Relaxed structures: In5Ga2N7

The amount of Sn in In5Ga2N7 was varied, by putting it in place of one In atom (site 1 of 3) in cells of 28 and 14 atoms. In each cell the atoms and the lattice relaxed.

In5Ga2N7 (I-4m2), relaxed in SOGGA (VASP):
{"group": "I-4m2", "cell": {"a": 3.409, "c": 34.032}, "sites": [["Ga", "4e", 0, 0, 0.2799], ["In", "2a", 0, 0, 0], ["In", "4e", 0, 0, 0.1521], ["In", "4e", 0, 0, 0.4239], ["N", "2c", 0, 0.5, 0.25], ["N", "4f", 0, 0.5, 0.1141], ["N", "4f", 0, 0.5, 0.538], ["N", "4f", 0, 0.5, 0.6904]]}

Sn substituting for In (site 1 of 3) in In5Ga2N7 (I-4m2), 10% Sn, relaxed in r2SCAN (our DFT code):
28
Lattice="-3.4292 3.4258 0 -3.4348 -3.4314 0 -1.7174 -1.7157 17.0805" pbc="T T T"
N -3.481 -1.717 1.345
N -3.383 1.712 1.345
Sn -5.149 -1.719 2.599
In -1.717 -1.716 2.597
N -5.148 -0.05 3.865
N -1.716 0.045 3.865
In -3.435 -3.431 5.205
In -3.432 -0.003 5.205
N -3.427 -1.717 6.495
N -3.437 1.711 6.495
Ga -5.149 -1.719 7.524
Ga -1.717 -1.716 7.53
N -5.148 -0.006 8.535
N -1.716 0 8.535
Ga -3.435 -3.431 9.565
Ga -3.432 -0.003 9.565
N -6.866 -1.72 10.572
N -3.433 -1.717 10.572
In -5.149 -1.719 11.883
In -1.717 -1.716 11.884
N -5.154 -3.433 13.18
N -5.145 -0.005 13.18
In -3.435 -3.431 14.469
In -3.432 -0.003 14.48
N -6.865 -1.713 15.79
N -3.433 -1.725 15.79
In -5.149 -1.719 17.067
In -1.717 -1.716 17.067

Sn substituting for In (site 1 of 3) in In5Ga2N7 (I-4m2), 10% Sn, relaxed in PBEsol (our DFT code):
28
Lattice="-3.4239 3.4208 0 -3.4295 -3.4264 0 -1.7147 -1.7132 17.0417" pbc="T T T"
N -3.472 -1.715 1.336
N -3.382 1.709 1.336
Sn -5.141 -1.716 2.59
In -1.715 -1.713 2.588
N -5.14 -0.046 3.854
N -1.713 0.041 3.854
In -3.429 -3.426 5.189
In -3.427 -0.003 5.189
N -3.422 -1.715 6.476
N -3.431 1.709 6.476
Ga -5.141 -1.716 7.503
Ga -1.715 -1.713 7.509
N -5.143 -3.426 8.516
N -5.14 -0.006 8.516
Ga -3.429 -3.426 9.548
Ga -3.427 -0.003 9.548
N -6.855 -1.717 10.555
N -3.427 -1.715 10.555
In -5.141 -1.716 11.862
In -1.715 -1.713 11.863
N -5.146 -3.428 13.155
N -5.137 -0.004 13.155
In -3.429 -3.426 14.439
In -3.427 -0.003 14.45
N -6.855 -1.71 15.754
N -3.428 -1.722 15.754
In -5.141 -1.716 17.027
In -1.715 -1.713 17.027

Sn substituting for In (site 1 of 3) in In5Ga2N7 (I-4m2), 10% Sn, relaxed in SOGGA (VASP):
28
Lattice="-3.4154 3.4123 0 -3.4216 -3.4185 0 -1.7108 -1.7092 16.9975" pbc="T T T"
N -3.464 -1.711 1.335
N -3.373 1.705 1.335
Sn -5.129 -1.712 2.587
In -1.711 -1.709 2.584
N -5.128 -0.047 3.848
N -1.709 0.041 3.848
In -3.422 -3.418 5.181
In -3.418 -0.003 5.181
N -3.414 -1.711 6.466
N -3.423 1.705 6.466
Ga -5.129 -1.712 7.487
Ga -1.711 -1.709 7.493
N -5.131 -3.418 8.494
N -5.128 -0.007 8.494
Ga -3.422 -3.418 9.519
Ga -3.418 -0.003 9.519
N -6.839 -1.713 10.52
N -3.419 -1.711 10.52
In -5.129 -1.712 11.825
In -1.711 -1.709 11.826
N -5.134 -3.42 13.116
N -5.124 -0.005 13.116
In -3.422 -3.418 14.399
In -3.418 -0.003 14.41
N -6.839 -1.706 15.712
N -3.42 -1.718 15.712
In -5.129 -1.712 16.984
In -1.711 -1.709 16.984

Sn substituting for In (site 1 of 3) in In5Ga2N7 (I-4m2), 10% Sn, relaxed in HSE06 (our DFT code):
28
Lattice="-3.4211 3.4167 0 -3.4346 -3.4302 0 -1.7173 -1.7151 17.0275" pbc="T T T"
N -3.481 -1.719 1.345
N -3.375 1.705 1.345
Sn -5.145 -1.722 2.587
In -1.717 -1.715 2.586
N -5.142 -0.059 3.837
N -1.714 0.045 3.837
In -3.435 -3.43 5.18
In -3.428 -0.007 5.18
N -3.424 -1.718 6.453
N -3.431 1.705 6.453
Ga -5.145 -1.722 7.497
Ga -1.717 -1.715 7.502
N -5.142 -0.012 8.503
N -1.714 -0.002 8.503
Ga -3.435 -3.43 9.542
Ga -3.428 -0.007 9.542
N -6.86 -1.725 10.551
N -3.431 -1.719 10.551
In -5.145 -1.722 11.857
In -1.717 -1.715 11.858
N -5.152 -3.433 13.151
N -5.139 -0.01 13.151
In -3.435 -3.43 14.428
In -3.428 -0.007 14.439
N -6.859 -1.717 15.755
N -3.431 -1.727 15.755
In -5.145 -1.722 17.012
In -1.717 -1.715 17.012

Sn substituting for In (site 1 of 3) in In5Ga2N7 (I-4m2), 20% Sn, relaxed in r2SCAN (our DFT code):
14
Lattice="0 -3.4436 0 -3.4396 0 0 1.7198 -1.7218 -17.0887" pbc="T T T"
N -1.72 -3.444 -15.739
Sn 0 -3.444 -14.482
N 0 -1.722 -13.233
In -1.72 -1.722 -11.857
N -1.72 -3.444 -10.578
Ga 0 -3.444 -9.542
N 0 -1.722 -8.548
Ga -1.72 -1.722 -7.514
N -1.72 -3.444 -6.516
In 0 -3.444 -5.203
N 0 -1.722 -3.908
In -1.72 -1.722 -2.622
N -1.72 -3.444 -1.298
In 0 -3.444 -0.035

Sn substituting for In (site 1 of 3) in In5Ga2N7 (I-4m2), 20% Sn, relaxed in PBEsol (our DFT code):
14
Lattice="0 -3.436 0 -3.437 0 0 1.7185 -1.718 -17.0488" pbc="T T T"
N -1.719 -3.436 -15.709
Sn 0 -3.436 -14.454
N 0 -1.718 -13.198
In -1.719 -1.718 -11.834
N -1.719 -3.436 -10.558
Ga 0 -3.436 -9.524
N 0 -1.718 -8.526
Ga -1.719 -1.718 -7.492
N -1.719 -3.436 -6.493
In 0 -3.436 -5.186
N 0 -1.718 -3.895
In -1.719 -1.718 -2.615
N -1.719 -3.436 -1.297
In 0 -3.436 -0.038

Sn substituting for In (site 1 of 3) in In5Ga2N7 (I-4m2), 20% Sn, relaxed in SOGGA (VASP):
14
Lattice="0 -3.4286 0 -3.4288 0 0 1.7144 -1.7143 -16.9996" pbc="T T T"
N -1.714 -3.429 -15.661
Sn 0 -3.429 -14.409
N 0 -1.714 -13.156
In -1.714 -1.714 -11.795
N -1.714 -3.429 -10.52
Ga 0 -3.429 -9.493
N 0 -1.714 -8.502
Ga -1.714 -1.714 -7.475
N -1.714 -3.429 -6.483
In 0 -3.429 -5.177
N 0 -1.714 -3.888
In -1.714 -1.714 -2.61
N -1.714 -3.429 -1.293
In 0 -3.429 -0.036

Sn substituting for In (site 1 of 3) in In5Ga2N7 (I-4m2), 20% Sn, relaxed in HSE06 (our DFT code):
14
Lattice="0 -3.4374 0 -3.4351 0 0 1.7176 -1.7187 -17.0255" pbc="T T T"
N -1.718 -3.437 -15.678
Sn 0 -3.437 -14.435
N 0 -1.719 -13.195
In -1.718 -1.719 -11.827
N -1.718 -3.437 -10.554
Ga 0 -3.437 -9.514
N 0 -1.719 -8.516
Ga -1.718 -1.719 -7.481
N -1.718 -3.437 -6.477
In 0 -3.437 -5.174
N 0 -1.719 -3.885
In -1.718 -1.719 -2.606
N -1.718 -3.437 -1.291
In 0 -3.437 -0.033
